Relaxed structures: CuNbO3

Biaxial strain was applied to CuNbO3 in the (001) plane. Positive strain is tensile. The atoms and the rest of the lattice relaxed, so that the only stress is the imposed one.

CuNbO3 (C2/m), +0.8% biaxial strain in the (001) plane, relaxed in r2SCAN:
{"group": "C2/m", "cell": {"a": 9.62, "b": 8.618, "c": 6.73, "beta": 90.24}, "sites": [["Cu", "4g", 0, 0.1523, 0], ["Cu", "4i", 0.2162, 0, 0.2034], ["Nb", "4h", 0, 0.2016, 0.5], ["Nb", "4i", 0.2485, 0.5, 0.2767], ["O", "4i", 0.1279, 0, 0.4425], ["O", "4i", 0.189, 0.5, 0.0241], ["O", "8j", 0.0947, 0.1621, 0.7596], ["O", "8j", 0.1312, 0.3379, 0.3932]]}

CuNbO3 (C2/m), +0.8% biaxial strain in the (001) plane, relaxed in PBEsol:
{"group": "C2/m", "cell": {"a": 9.634, "b": 8.634, "c": 6.739, "beta": 90.68}, "sites": [["Cu", "4g", 0, 0.1489, 0], ["Cu", "4i", 0.2105, 0, 0.8001], ["Nb", "4h", 0, 0.2016, 0.5], ["Nb", "4i", 0.2489, 0, 0.2822], ["O", "4i", 0.1278, 0, 0.5573], ["O", "4i", 0.1965, 0.5, 0.9715], ["O", "8j", 0.0917, 0.1617, 0.2421], ["O", "8j", 0.1327, 0.3379, 0.6049]]}

CuNbO3 (C2/m), +1.6% biaxial strain in the (001) plane, relaxed in r2SCAN:
{"group": "C2/m", "cell": {"a": 9.696, "b": 8.686, "c": 6.715, "beta": 90.02}, "sites": [["Cu", "4g", 0, 0.151, 0], ["Cu", "4i", 0.2138, 0, 0.7991], ["Nb", "4h", 0, 0.2018, 0.5], ["Nb", "4i", 0.2489, 0.5, 0.717], ["O", "4i", 0.1273, 0, 0.5587], ["O", "4i", 0.1937, 0.5, 0.9714], ["O", "8j", 0.0938, 0.1606, 0.2418], ["O", "8j", 0.1313, 0.3377, 0.6051]]}

CuNbO3 (C2/m), +1.6% biaxial strain in the (001) plane, relaxed in PBEsol:
{"group": "C2/m", "cell": {"a": 9.71, "b": 8.702, "c": 6.72, "beta": 90.9}, "sites": [["Cu", "4g", 0, 0.1478, 0], ["Cu", "4i", 0.2083, 0, 0.8025], ["Nb", "4h", 0, 0.2018, 0.5], ["Nb", "4i", 0.2487, 0, 0.2884], ["O", "4i", 0.127, 0, 0.5585], ["O", "4i", 0.2009, 0.5, 0.9672], ["O", "8j", 0.0911, 0.1602, 0.2434], ["O", "8j", 0.1326, 0.3377, 0.6032]]}

CuNbO3 (C2/m), +2.4% biaxial strain in the (001) plane, relaxed in r2SCAN:
{"group": "C2/m", "cell": {"a": 9.772, "b": 8.754, "c": 6.697, "beta": 90.3}, "sites": [["Cu", "4g", 0, 0.1498, 0], ["Cu", "4i", 0.2115, 0, 0.8018], ["Nb", "4h", 0, 0.2021, 0.5], ["Nb", "4i", 0.2493, 0.5, 0.711], ["O", "4i", 0.1266, 0, 0.5599], ["O", "4i", 0.1979, 0.5, 0.967], ["O", "8j", 0.0931, 0.1592, 0.2433], ["O", "8j", 0.1314, 0.3376, 0.6033]]}

CuNbO3 (C2/m), +2.4% biaxial strain in the (001) plane, relaxed in PBEsol:
{"group": "C2/m", "cell": {"a": 9.787, "b": 8.771, "c": 6.699, "beta": 91.15}, "sites": [["Cu", "4g", 0, 0.1467, 0], ["Cu", "4i", 0.2062, 0, 0.8051], ["Nb", "4h", 0, 0.2021, 0.5], ["Nb", "4i", 0.2486, 0, 0.2942], ["O", "4i", 0.1262, 0, 0.5598], ["O", "4i", 0.2045, 0.5, 0.9631], ["O", "8j", 0.0906, 0.1587, 0.2447], ["O", "8j", 0.1325, 0.3376, 0.6015]]}

CuNbO3 (C2/m), +2.4% biaxial strain in the (001) plane, other dimensions held, relaxed in r2SCAN:
{"group": "C2/m", "cell": {"a": 9.773, "b": 8.754, "c": 6.745, "beta": 90.47}, "sites": [["Cu", "4g", 0, 0.1491, 0], ["Cu", "4i", 0.2097, 0, 0.1992], ["Nb", "4h", 0, 0.203, 0.5], ["Nb", "4i", 0.2492, 0.5, 0.2885], ["O", "4i", 0.1269, 0, 0.4412], ["O", "4i", 0.2015, 0.5, 0.0315], ["O", "8j", 0.0926, 0.1588, 0.7568], ["O", "8j", 0.1307, 0.3379, 0.3956]]}

CuNbO3 (C2/m), +2.4% biaxial strain in the (001) plane, other dimensions held, relaxed in PBEsol:
{"group": "C2/m", "cell": {"a": 9.787, "b": 8.771, "c": 6.755, "beta": 90.49}, "sites": [["Cu", "4g", 0, 0.1463, 0], ["Cu", "4i", 0.2043, 0, 0.8043], ["Nb", "4h", 0, 0.203, 0.5], ["Nb", "4i", 0.2484, 0, 0.2937], ["O", "4i", 0.1267, 0, 0.559], ["O", "4i", 0.2085, 0.5, 0.964], ["O", "8j", 0.0897, 0.1582, 0.2448], ["O", "8j", 0.132, 0.338, 0.6025]]}
